Relaxed structures: Zr2Ga

One point defect at a time was put into Zr2Ga: Ga vacancy; Zr vacancy (14-fold site); Zr interstitial. The perfect cell has 36 atoms. Its lattice was held, and the atoms relaxed.

A neutral Ga vacancy in Zr2Ga (P63/mmc), 36-atom cell, relaxed in r2SCAN:
{"group": "P-62m", "cell": {"a": 8.415, "c": 11.714}, "sites": [["Ga", "1b", 0, 0, 0.5], ["Ga", "2c", "1/3", "2/3", 0], ["Ga", "2d", "1/3", "2/3", 0.5], ["Ga", "6i", 0, 0.3288, 0.2489], ["Zr", "2e", 0, 0, 0.251], ["Zr", "3f", 0, 0.3022, 0], ["Zr", "3g", 0, 0.3332, 0.5], ["Zr", "4h", "1/3", "2/3", 0.254], ["Zr", "6i", 0, 0.6559, 0.1301], ["Zr", "6i", 0, 0.6653, 0.3737]]}

A neutral Ga vacancy in Zr2Ga (P63/mmc), 36-atom cell, relaxed in PBEsol:
{"group": "P-62m", "cell": {"a": 8.339, "c": 11.559}, "sites": [["Ga", "1b", 0, 0, 0.5], ["Ga", "2c", "1/3", "2/3", 0], ["Ga", "2d", "1/3", "2/3", 0.5], ["Ga", "6i", 0, 0.3291, 0.2494], ["Zr", "2e", 0, 0, 0.2458], ["Zr", "3f", 0, 0.2976, 0], ["Zr", "3g", 0, 0.3335, 0.5], ["Zr", "4h", "1/3", "2/3", 0.2543], ["Zr", "6i", 0, 0.6516, 0.1288], ["Zr", "6i", 0, 0.6675, 0.3743]]}

A neutral Zr vacancy (14-fold site) in Zr2Ga (P63/mmc), 36-atom cell, relaxed in r2SCAN:
{"group": "P-31m", "cell": {"a": 8.415, "c": 11.714}, "sites": [["Ga", "6k", 0, 0.3317, 0.3722], ["Ga", "6k", 0, 0.3584, 0.8727], ["Zr", "1b", 0, 0, 0.5], ["Zr", "2c", "1/3", "2/3", 0], ["Zr", "2d", "1/3", "2/3", 0.5], ["Zr", "2e", 0, 0, 0.2577], ["Zr", "4h", "1/3", "2/3", 0.2452], ["Zr", "6k", 0, 0.3031, 0.1164], ["Zr", "6k", 0, 0.3344, 0.6252]]}

A neutral Zr vacancy (14-fold site) in Zr2Ga (P63/mmc), 36-atom cell, relaxed in PBEsol:
{"group": "P-31m", "cell": {"a": 8.339, "c": 11.559}, "sites": [["Ga", "6k", 0, 0.3304, 0.3718], ["Ga", "6k", 0, 0.3611, 0.8727], ["Zr", "1b", 0, 0, 0.5], ["Zr", "2c", "1/3", "2/3", 0], ["Zr", "2d", "1/3", "2/3", 0.5], ["Zr", "2e", 0, 0, 0.2578], ["Zr", "4h", "1/3", "2/3", 0.2449], ["Zr", "6k", 0, 0.2995, 0.1161], ["Zr", "6k", 0, 0.3354, 0.6249]]}

A neutral Zr interstitial in Zr2Ga (P63/mmc), 36-atom cell, relaxed in r2SCAN:
{"group": "C2/m", "cell": {"a": 8.415, "b": 14.574, "c": 11.714, "beta": 90.0}, "sites": [["Ga", "4i", 0.1579, 0, 0.148], ["Ga", "4i", 0.1707, 0, 0.6046], ["Ga", "8j", 0.1624, 0.3349, 0.6249], ["Ga", "8j", 0.186, 0.3278, 0.1296], ["Zr", "2d", 0, 0.5, 0.5], ["Zr", "4g", 0, 0.1484, 0], ["Zr", "4h", 0, 0.1681, 0.5], ["Zr", "4i", 0.005, 0.5, 0.7454], ["Zr", "4i", 0.1491, 0.5, 0.0242], ["Zr", "4i", 0.1518, 0, 0.8274], ["Zr", "4i", 0.1659, 0, 0.3771], ["Zr", "8j", 0.01, 0.174, 0.2517], ["Zr", "8j", 0.1481, 0.3359, 0.8749], ["Zr", "8j", 0.1715, 0.3324, 0.3768]]}

A neutral Zr interstitial in Zr2Ga (P63/mmc), 36-atom cell, relaxed in PBEsol:
{"group": "C2/m", "cell": {"a": 8.339, "b": 14.444, "c": 11.559, "beta": 90.0}, "sites": [["Ga", "4i", 0.1599, 0, 0.1473], ["Ga", "4i", 0.1726, 0, 0.605], ["Ga", "8j", 0.1621, 0.3354, 0.625], ["Ga", "8j", 0.1855, 0.3276, 0.1292], ["Zr", "2d", 0, 0.5, 0.5], ["Zr", "4g", 0, 0.1503, 0], ["Zr", "4h", 0, 0.1675, 0.5], ["Zr", "4i", 0.0035, 0.5, 0.7452], ["Zr", "4i", 0.1474, 0.5, 0.0245], ["Zr", "4i", 0.1491, 0, 0.8289], ["Zr", "4i", 0.1644, 0, 0.3767], ["Zr", "8j", 0.0104, 0.1739, 0.2511], ["Zr", "8j", 0.1478, 0.3357, 0.875], ["Zr", "8j", 0.1716, 0.3317, 0.3768]]}
